Relaxed structures: Sn3Ge4Se4Te3

Biaxial strain was applied to Sn3Ge4Se4Te3 in the (0001) plane. Positive strain is tensile. The atoms and the rest of the lattice relaxed, so that the only stress is the imposed one.

Sn3Ge4Se4Te3 (R3m), +0.8% biaxial strain in the (0001) plane, relaxed in PBEsol (VASP):
{"group": "R3m", "cell": {"a": 4.176, "c": 71.654}, "sites": [["Ge", "3a", 0, 0, 0.1446], ["Ge", "3a", 0, 0, 0.2836], ["Ge", "3a", 0, 0, 0.5751], ["Ge", "3a", 0, 0, 0.7141], ["Se", "3a", 0, 0, 0.3571], ["Se", "3a", 0, 0, 0.4965], ["Se", "3a", 0, 0, 0.7875], ["Se", "3a", 0, 0, 0.9268], ["Sn", "3a", 0, 0, 0.0021], ["Sn", "3a", 0, 0, 0.4325], ["Sn", "3a", 0, 0, 0.8567], ["Te", "3a", 0, 0, 0.0691], ["Te", "3a", 0, 0, 0.2156], ["Te", "3a", 0, 0, 0.6387]]}

Sn3Ge4Se4Te3 (R3m), +1.6% biaxial strain in the (0001) plane, relaxed in PBEsol (VASP):
{"group": "R3m", "cell": {"a": 4.209, "c": 71.03}, "sites": [["Ge", "3a", 0, 0, 0.2859], ["Ge", "3a", 0, 0, 0.425], ["Ge", "3a", 0, 0, 0.7164], ["Ge", "3a", 0, 0, 0.8554], ["Se", "3a", 0, 0, 0.0731], ["Se", "3a", 0, 0, 0.2125], ["Se", "3a", 0, 0, 0.5035], ["Se", "3a", 0, 0, 0.6429], ["Sn", "3a", 0, 0, 0.1434], ["Sn", "3a", 0, 0, 0.5676], ["Sn", "3a", 0, 0, 0.998], ["Te", "3a", 0, 0, 0.3612], ["Te", "3a", 0, 0, 0.7844], ["Te", "3a", 0, 0, 0.9308]]}

Sn3Ge4Se4Te3 (R3m), +2.4% biaxial strain in the (0001) plane, relaxed in PBEsol (VASP):
{"group": "R3m", "cell": {"a": 4.242, "c": 70.423}, "sites": [["Ge", "3a", 0, 0, 0.286], ["Ge", "3a", 0, 0, 0.425], ["Ge", "3a", 0, 0, 0.7164], ["Ge", "3a", 0, 0, 0.8554], ["Se", "3a", 0, 0, 0.0731], ["Se", "3a", 0, 0, 0.2124], ["Se", "3a", 0, 0, 0.5034], ["Se", "3a", 0, 0, 0.6428], ["Sn", "3a", 0, 0, 0.1435], ["Sn", "3a", 0, 0, 0.5676], ["Sn", "3a", 0, 0, 0.998], ["Te", "3a", 0, 0, 0.3611], ["Te", "3a", 0, 0, 0.7844], ["Te", "3a", 0, 0, 0.9308]]}

Sn3Ge4Se4Te3 (R3m), +2.4% biaxial strain in the (0001) plane, other dimensions held, relaxed in PBEsol (VASP):
{"group": "R3m", "cell": {"a": 4.242, "c": 72.262}, "sites": [["Ge", "3a", 0, 0, 0.2855], ["Ge", "3a", 0, 0, 0.4247], ["Ge", "3a", 0, 0, 0.7159], ["Ge", "3a", 0, 0, 0.855], ["Se", "3a", 0, 0, 0.0736], ["Se", "3a", 0, 0, 0.213], ["Se", "3a", 0, 0, 0.5038], ["Se", "3a", 0, 0, 0.6433], ["Sn", "3a", 0, 0, 0.1429], ["Sn", "3a", 0, 0, 0.5672], ["Sn", "3a", 0, 0, 0.9976], ["Te", "3a", 0, 0, 0.3615], ["Te", "3a", 0, 0, 0.7847], ["Te", "3a", 0, 0, 0.9312]]}
